Relaxed structures: Hg4SSeTe2

A uniaxial stress strained Hg4SSeTe2 along [110]. Positive strain is tensile. Indices refer to the conventional cell of the ordered crystal (I-42m). On the tetragonal axes of the simpler crystal in which S and Se aren't told apart, [110] is of the type <100>. The atoms and the rest of the lattice relaxed, so that the only stress is the imposed one.

Hg4SSeTe2 (I-42m), relaxed in BEEF-vdW (VASP):
{"group": "I-42m", "cell": {"a": 6.49, "c": 12.902}, "sites": [["Hg", "8i", 0.2425, 0.2425, 0.6147], ["S", "2b", 0, 0, 0.5], ["Se", "2a", 0, 0, 0], ["Te", "4d", 0, 0.5, 0.25]]}

Hg4SSeTe2 (I-42m), relaxed in HSE06 (VASP):
{"group": "I-42m", "cell": {"a": 6.322, "c": 12.607}, "sites": [["Hg", "8i", 0.2427, 0.2427, 0.6148], ["S", "2b", 0, 0, 0.5], ["Se", "2a", 0, 0, 0], ["Te", "4d", 0, 0.5, 0.25]]}

Hg4SSeTe2 (I-42m), relaxed in PBEsol0+SOC (our DFT code):
{"group": "I-42m", "cell": {"a": 6.206, "c": 12.373}, "sites": [["Hg", "8i", 0.2424, 0.2424, 0.6143], ["S", "2b", 0, 0, 0.5], ["Se", "2a", 0, 0, 0], ["Te", "4d", 0, 0.5, 0.25]]}

Hg4SSeTe2 (I-42m), relaxed in optB88-vdW (SIESTA):
{"group": "I-42m", "cell": {"a": 6.407, "c": 12.643}, "sites": [["Hg", "8i", 0.2422, 0.2422, 0.6136], ["S", "2b", 0, 0, 0.5], ["Se", "2a", 0, 0, 0], ["Te", "4d", 0, 0.5, 0.25]]}

Hg4SSeTe2 (I-42m), -2.4% uniaxial strain along [110], relaxed in r2SCAN (our DFT code):
{"group": "Fmm2", "cell": {"a": 8.736, "b": 8.945, "c": 12.807}, "sites": [["Hg", "8c", 0, 0.2406, 0.3869], ["Hg", "8d", 0.2442, 0, 0.6158], ["S", "4a", 0, 0, 0.4996], ["Se", "4a", 0, 0, 0.9976], ["Te", "8b", 0.25, 0.25, 0.2487]]}

Hg4SSeTe2 (I-42m), -2.4% uniaxial strain along [110], relaxed in PBEsol (our DFT code):
{"group": "Fmm2", "cell": {"a": 8.648, "b": 8.856, "c": 12.711}, "sites": [["Hg", "8c", 0, 0.2408, 0.387], ["Hg", "8d", 0.2436, 0, 0.6157], ["S", "4a", 0, 0, 0.4995], ["Se", "4a", 0, 0, 0.9978], ["Te", "8b", 0.25, 0.25, 0.2487]]}

Hg4SSeTe2 (I-42m), -2.4% uniaxial strain along [110], relaxed in BEEF-vdW (VASP):
{"group": "Fmm2", "cell": {"a": 8.958, "b": 9.172, "c": 13.124}, "sites": [["Hg", "8c", 0, 0.2399, 0.3864], ["Hg", "8d", 0.245, 0, 0.6161], ["S", "4a", 0, 0, 0.5001], ["Se", "4a", 0, 0, 0.9973], ["Te", "8b", 0.25, 0.25, 0.2488]]}

Hg4SSeTe2 (I-42m), -2.4% uniaxial strain along [110], relaxed in HSE06 (VASP):
{"group": "Fmm2", "cell": {"a": 8.726, "b": 8.937, "c": 12.814}, "sites": [["Hg", "8c", 0, 0.2413, 0.3864], ["Hg", "8d", 0.244, 0, 0.6162], ["S", "4a", 0, 0, 0.4994], ["Se", "4a", 0, 0, 0.998], ["Te", "8b", 0.25, 0.25, 0.2487]]}

Hg4SSeTe2 (I-42m), -2.4% uniaxial strain along [110], relaxed in PBEsol0+SOC (our DFT code):
{"group": "Fmm2", "cell": {"a": 8.567, "b": 8.765, "c": 12.592}, "sites": [["Hg", "8c", 0, 0.2413, 0.3869], ["Hg", "8d", 0.2434, 0, 0.6157], ["S", "4a", 0, 0, 0.4993], ["Se", "4a", 0, 0, 0.9981], ["Te", "8b", 0.25, 0.25, 0.2487]]}

Hg4SSeTe2 (I-42m), -2.4% uniaxial strain along [110], relaxed in optB88-vdW (SIESTA):
{"group": "Fmm2", "cell": {"a": 8.844, "b": 9.05, "c": 12.902}, "sites": [["Hg", "8c", 0, 0.2416, 0.3875], ["Hg", "8d", 0.2425, 0, 0.6153], ["S", "4a", 0, 0, 0.499], ["Se", "4a", 0, 0, 0.9982], ["Te", "8b", 0.25, 0.25, 0.2486]]}

Hg4SSeTe2 (I-42m), -1.2% uniaxial strain along [110], relaxed in r2SCAN (our DFT code):
{"group": "Fmm2", "cell": {"a": 8.843, "b": 8.948, "c": 12.695}, "sites": [["Hg", "8c", 0, 0.2415, 0.3863], ["Hg", "8d", 0.2434, 0, 0.6151], ["S", "4a", 0, 0, 0.4999], ["Se", "4a", 0, 0, 0.9988], ["Te", "8b", 0.25, 0.25, 0.2493]]}

Hg4SSeTe2 (I-42m), -1.2% uniaxial strain along [110], relaxed in PBEsol (our DFT code):
{"group": "Fmm2", "cell": {"a": 8.755, "b": 8.859, "c": 12.601}, "sites": [["Hg", "8c", 0, 0.2415, 0.3864], ["Hg", "8d", 0.243, 0, 0.6149], ["S", "4a", 0, 0, 0.4998], ["Se", "4a", 0, 0, 0.9989], ["Te", "8b", 0.25, 0.25, 0.2493]]}

Hg4SSeTe2 (I-42m), -1.2% uniaxial strain along [110], relaxed in BEEF-vdW (VASP):
{"group": "Fmm2", "cell": {"a": 9.068, "b": 9.175, "c": 13.013}, "sites": [["Hg", "8c", 0, 0.2411, 0.3859], ["Hg", "8d", 0.2439, 0, 0.6154], ["S", "4a", 0, 0, 0.5001], ["Se", "4a", 0, 0, 0.9986], ["Te", "8b", 0.25, 0.25, 0.2494]]}

Hg4SSeTe2 (I-42m), -1.2% uniaxial strain along [110], relaxed in HSE06 (VASP):
{"group": "Fmm2", "cell": {"a": 8.834, "b": 8.941, "c": 12.707}, "sites": [["Hg", "8c", 0, 0.242, 0.3858], ["Hg", "8d", 0.2434, 0, 0.6155], ["S", "4a", 0, 0, 0.4998], ["Se", "4a", 0, 0, 0.999], ["Te", "8b", 0.25, 0.25, 0.2493]]}

Hg4SSeTe2 (I-42m), -1.2% uniaxial strain along [110], relaxed in PBEsol0+SOC (our DFT code):
{"group": "Fmm2", "cell": {"a": 8.672, "b": 8.765, "c": 12.49}, "sites": [["Hg", "8c", 0, 0.2418, 0.3862], ["Hg", "8d", 0.2429, 0, 0.6149], ["S", "4a", 0, 0, 0.4998], ["Se", "4a", 0, 0, 0.9991], ["Te", "8b", 0.25, 0.25, 0.2494]]}

Hg4SSeTe2 (I-42m), -1.2% uniaxial strain along [110], relaxed in optB88-vdW (SIESTA):
{"group": "Fmm2", "cell": {"a": 8.952, "b": 9.055, "c": 12.777}, "sites": [["Hg", "8c", 0, 0.2421, 0.3869], ["Hg", "8d", 0.2422, 0, 0.6144], ["S", "4a", 0, 0, 0.4994], ["Se", "4a", 0, 0, 0.9993], ["Te", "8b", 0.25, 0.25, 0.2493]]}

Hg4SSeTe2 (I-42m), +1.2% uniaxial strain along [110], relaxed in r2SCAN (our DFT code):
{"group": "Fmm2", "cell": {"a": 8.955, "b": 9.058, "c": 12.467}, "sites": [["Hg", "8c", 0, 0.2415, 0.3864], ["Hg", "8d", 0.2436, 0, 0.6149], ["S", "4a", 0, 0, 0.5], ["Se", "4a", 0, 0, 0.9987], ["Te", "8b", 0.25, 0.25, 0.2494]]}

Hg4SSeTe2 (I-42m), +1.2% uniaxial strain along [110], relaxed in PBEsol (our DFT code):
{"group": "Fmm2", "cell": {"a": 8.865, "b": 8.967, "c": 12.377}, "sites": [["Hg", "8c", 0, 0.2415, 0.3865], ["Hg", "8d", 0.2431, 0, 0.6148], ["S", "4a", 0, 0, 0.4999], ["Se", "4a", 0, 0, 0.9988], ["Te", "8b", 0.25, 0.25, 0.2493]]}

Hg4SSeTe2 (I-42m), +1.2% uniaxial strain along [110], relaxed in BEEF-vdW (VASP):
{"group": "Fmm2", "cell": {"a": 9.182, "b": 9.288, "c": 12.788}, "sites": [["Hg", "8c", 0, 0.2411, 0.3859], ["Hg", "8d", 0.2441, 0, 0.6152], ["S", "4a", 0, 0, 0.5003], ["Se", "4a", 0, 0, 0.9985], ["Te", "8b", 0.25, 0.25, 0.2494]]}

Hg4SSeTe2 (I-42m), +1.2% uniaxial strain along [110], relaxed in HSE06 (VASP):
{"group": "Fmm2", "cell": {"a": 8.94, "b": 9.048, "c": 12.5}, "sites": [["Hg", "8c", 0, 0.242, 0.3859], ["Hg", "8d", 0.2435, 0, 0.6154], ["S", "4a", 0, 0, 0.4998], ["Se", "4a", 0, 0, 0.999], ["Te", "8b", 0.25, 0.25, 0.2493]]}

Hg4SSeTe2 (I-42m), +1.2% uniaxial strain along [110], relaxed in PBEsol0+SOC (our DFT code):
{"group": "Fmm2", "cell": {"a": 8.79, "b": 8.883, "c": 12.254}, "sites": [["Hg", "8c", 0, 0.2419, 0.3863], ["Hg", "8d", 0.2431, 0, 0.6148], ["S", "4a", 0, 0, 0.4998], ["Se", "4a", 0, 0, 0.9991], ["Te", "8b", 0.25, 0.25, 0.2494]]}

Hg4SSeTe2 (I-42m), +1.2% uniaxial strain along [110], relaxed in optB88-vdW (SIESTA):
{"group": "Fmm2", "cell": {"a": 9.069, "b": 9.17, "c": 12.512}, "sites": [["Hg", "8c", 0, 0.2416, 0.3872], ["Hg", "8d", 0.243, 0, 0.6141], ["S", "4a", 0, 0, 0.4999], ["Se", "4a", 0, 0, 0.9987], ["Te", "8b", 0.25, 0.25, 0.2494]]}

Hg4SSeTe2 (I-42m), +2.4% uniaxial strain along [110], relaxed in r2SCAN (our DFT code):
{"group": "Fmm2", "cell": {"a": 8.963, "b": 9.166, "c": 12.344}, "sites": [["Hg", "8c", 0, 0.2404, 0.387], ["Hg", "8d", 0.2448, 0, 0.6154], ["S", "4a", 0, 0, 0.5001], ["Se", "4a", 0, 0, 0.9974], ["Te", "8b", 0.25, 0.25, 0.2488]]}

Hg4SSeTe2 (I-42m), +2.4% uniaxial strain along [110], relaxed in PBEsol (our DFT code):
{"group": "Fmm2", "cell": {"a": 8.872, "b": 9.074, "c": 12.257}, "sites": [["Hg", "8c", 0, 0.2408, 0.3871], ["Hg", "8d", 0.244, 0, 0.6153], ["S", "4a", 0, 0, 0.4999], ["Se", "4a", 0, 0, 0.9977], ["Te", "8b", 0.25, 0.25, 0.2488]]}

Hg4SSeTe2 (I-42m), +2.4% uniaxial strain along [110], relaxed in BEEF-vdW (VASP):
{"group": "Fmm2", "cell": {"a": 9.189, "b": 9.398, "c": 12.669}, "sites": [["Hg", "8c", 0, 0.2396, 0.3865], ["Hg", "8d", 0.2456, 0, 0.6157], ["S", "4a", 0, 0, 0.5007], ["Se", "4a", 0, 0, 0.9971], ["Te", "8b", 0.25, 0.25, 0.2489]]}

Hg4SSeTe2 (I-42m), +2.4% uniaxial strain along [110], relaxed in HSE06 (VASP):
{"group": "Fmm2", "cell": {"a": 8.944, "b": 9.156, "c": 12.395}, "sites": [["Hg", "8c", 0, 0.2413, 0.3864], ["Hg", "8d", 0.2443, 0, 0.6159], ["S", "4a", 0, 0, 0.4997], ["Se", "4a", 0, 0, 0.998], ["Te", "8b", 0.25, 0.25, 0.2488]]}

Hg4SSeTe2 (I-42m), +2.4% uniaxial strain along [110], relaxed in PBEsol0+SOC (our DFT code):
{"group": "Fmm2", "cell": {"a": 8.79, "b": 8.988, "c": 12.148}, "sites": [["Hg", "8c", 0, 0.2412, 0.3869], ["Hg", "8d", 0.2438, 0, 0.6154], ["S", "4a", 0, 0, 0.4997], ["Se", "4a", 0, 0, 0.998], ["Te", "8b", 0.25, 0.25, 0.2488]]}

Hg4SSeTe2 (I-42m), +2.4% uniaxial strain along [110], relaxed in optB88-vdW (SIESTA):
{"group": "Fmm2", "cell": {"a": 9.082, "b": 9.278, "c": 12.372}, "sites": [["Hg", "8c", 0, 0.2418, 0.388], ["Hg", "8d", 0.243, 0, 0.6146], ["S", "4a", 0, 0, 0.4993], ["Se", "4a", 0, 0, 0.9982], ["Te", "8b", 0.25, 0.25, 0.2487]]}

Hg4SSeTe2 (I-42m), +2.4% uniaxial strain along [110], other dimensions held, relaxed in r2SCAN (our DFT code):
{"group": "Fmm2", "cell": {"a": 8.951, "b": 9.166, "c": 12.583}, "sites": [["Hg", "8c", 0, 0.2404, 0.3867], ["Hg", "8d", 0.2447, 0, 0.6157], ["S", "4a", 0, 0, 0.5], ["Se", "4a", 0, 0, 0.9976], ["Te", "8b", 0.25, 0.25, 0.2488]]}

Hg4SSeTe2 (I-42m), +2.4% uniaxial strain along [110], other dimensions held, relaxed in PBEsol (our DFT code):
{"group": "Fmm2", "cell": {"a": 8.861, "b": 9.074, "c": 12.49}, "sites": [["Hg", "8c", 0, 0.2409, 0.3868], ["Hg", "8d", 0.2438, 0, 0.6156], ["S", "4a", 0, 0, 0.4997], ["Se", "4a", 0, 0, 0.998], ["Te", "8b", 0.25, 0.25, 0.2487]]}

Hg4SSeTe2 (I-42m), +2.4% uniaxial strain along [110], other dimensions held, relaxed in BEEF-vdW (VASP):
{"group": "Fmm2", "cell": {"a": 9.178, "b": 9.398, "c": 12.901}, "sites": [["Hg", "8c", 0, 0.2396, 0.3862], ["Hg", "8d", 0.2456, 0, 0.6159], ["S", "4a", 0, 0, 0.5006], ["Se", "4a", 0, 0, 0.9973], ["Te", "8b", 0.25, 0.25, 0.2489]]}

Hg4SSeTe2 (I-42m), +2.4% uniaxial strain along [110], other dimensions held, relaxed in HSE06 (VASP):
{"group": "Fmm2", "cell": {"a": 8.941, "b": 9.156, "c": 12.607}, "sites": [["Hg", "8c", 0, 0.2412, 0.3861], ["Hg", "8d", 0.2444, 0, 0.6161], ["S", "4a", 0, 0, 0.4998], ["Se", "4a", 0, 0, 0.9981], ["Te", "8b", 0.25, 0.25, 0.2488]]}

Hg4SSeTe2 (I-42m), +2.4% uniaxial strain along [110], other dimensions held, relaxed in PBEsol0+SOC (our DFT code):
{"group": "Fmm2", "cell": {"a": 8.777, "b": 8.988, "c": 12.373}, "sites": [["Hg", "8c", 0, 0.242, 0.3867], ["Hg", "8d", 0.2429, 0, 0.6156], ["S", "4a", 0, 0, 0.4991], ["Se", "4a", 0, 0, 0.9987], ["Te", "8b", 0.25, 0.25, 0.2487]]}

Hg4SSeTe2 (I-42m), +2.4% uniaxial strain along [110], other dimensions held, relaxed in optB88-vdW (SIESTA):
{"group": "Fmm2", "cell": {"a": 9.061, "b": 9.278, "c": 12.644}, "sites": [["Hg", "8c", 0, 0.2418, 0.3876], ["Hg", "8d", 0.2431, 0, 0.615], ["S", "4a", 0, 0, 0.4992], ["Se", "4a", 0, 0, 0.9982], ["Te", "8b", 0.25, 0.25, 0.2486]]}
